Relaxed structures: ZnCd3S4

One point defect at a time was put into ZnCd3S4: S vacancy; Zn vacancy; Cd interstitial. The perfect cell has 32 atoms. Its lattice was held, and the atoms relaxed.

A neutral S vacancy in ZnCd3S4 (P-43m), 32-atom cell, relaxed in r2SCAN (VASP):
{"group": "R3m", "cell": {"a": 16.282, "c": 9.971}, "sites": [["Cd", "9b", 0.0632, 0.1264, 0.668], ["Cd", "9b", 0.1686, 0.0843, 0.3364], ["Cd", "18c", 0.0798, 0.4114, 0.6602], ["S", "9b", 0.003, 0.5015, 0.7627], ["S", "9b", 0.088, 0.1759, 0.4134], ["S", "9b", 0.1607, 0.0804, 0.078], ["S", "18c", 0.0956, 0.4231, 0.4056], ["Zn", "3a", 0, 0, 0.0583], ["Zn", "9b", 0.1675, 0.335, 0.336]]}

A neutral Zn vacancy in ZnCd3S4 (P-43m), 32-atom cell, spin-polarized, relaxed in r2SCAN (VASP):
{"group": "I-43m", "cell": {"a": 11.513}, "sites": [["Cd", "24g", 0.0031, 0.2478, 0.2478], ["S", "8c", 0.1181, 0.1181, 0.1181], ["S", "24g", 0.1182, 0.1182, 0.6184], ["Zn", "6b", 0, 0, 0.5]]}

A neutral Cd interstitial in ZnCd3S4 (P-43m), 32-atom cell, relaxed in PBEsol (VASP):
{"group": "I-43m", "cell": {"a": 11.423}, "sites": [["Cd", "2a", 0, 0, 0], ["Cd", "12d", 0, 0.25, 0.5], ["Cd", "12e", 0, 0, 0.2537], ["S", "8c", 0.1417, 0.1417, 0.8583], ["S", "24g", 0.1301, 0.1301, 0.3694], ["Zn", "8c", 0.2423, 0.2423, 0.2423]]}
